Relaxed structures: InGaSbBi

In InGaSbBi, every Bi atom was replaced by P or As. Each began in the structure of InGaSbBi, and the atoms and the lattice relaxed within its symmetry.

InGaSbP (R3m), relaxed in PBEsol:
{"group": "R3m", "cell": {"a": 4.249, "c": 83.118}, "sites": [["Ga", "3a", 0, 0, 0.1313], ["Ga", "3a", 0, 0, 0.2446], ["Ga", "3a", 0, 0, 0.4998], ["Ga", "3a", 0, 0, 0.876], ["In", "3a", 0, 0, 0.378], ["In", "3a", 0, 0, 0.6226], ["In", "3a", 0, 0, 0.7511], ["In", "3a", 0, 0, 0.9961], ["P", "3a", 0, 0, 0.2164], ["P", "3a", 0, 0, 0.4713], ["P", "3a", 0, 0, 0.7207], ["P", "3a", 0, 0, 0.9658], ["Sb", "3a", 0, 0, 0.0991], ["Sb", "3a", 0, 0, 0.3441], ["Sb", "3a", 0, 0, 0.5889], ["Sb", "3a", 0, 0, 0.8441]]}

InGaSbAs (R3m), relaxed in PBEsol:
{"group": "R3m", "cell": {"a": 4.336, "c": 84.201}, "sites": [["As", "3a", 0, 0, 0.034], ["As", "3a", 0, 0, 0.2792], ["As", "3a", 0, 0, 0.5289], ["As", "3a", 0, 0, 0.7838], ["Ga", "3a", 0, 0, 0.1245], ["Ga", "3a", 0, 0, 0.4996], ["Ga", "3a", 0, 0, 0.7547], ["Ga", "3a", 0, 0, 0.8694], ["In", "3a", 0, 0, 0.0031], ["In", "3a", 0, 0, 0.2481], ["In", "3a", 0, 0, 0.3777], ["In", "3a", 0, 0, 0.6227], ["Sb", "3a", 0, 0, 0.1561], ["Sb", "3a", 0, 0, 0.4111], ["Sb", "3a", 0, 0, 0.6561], ["Sb", "3a", 0, 0, 0.9011]]}
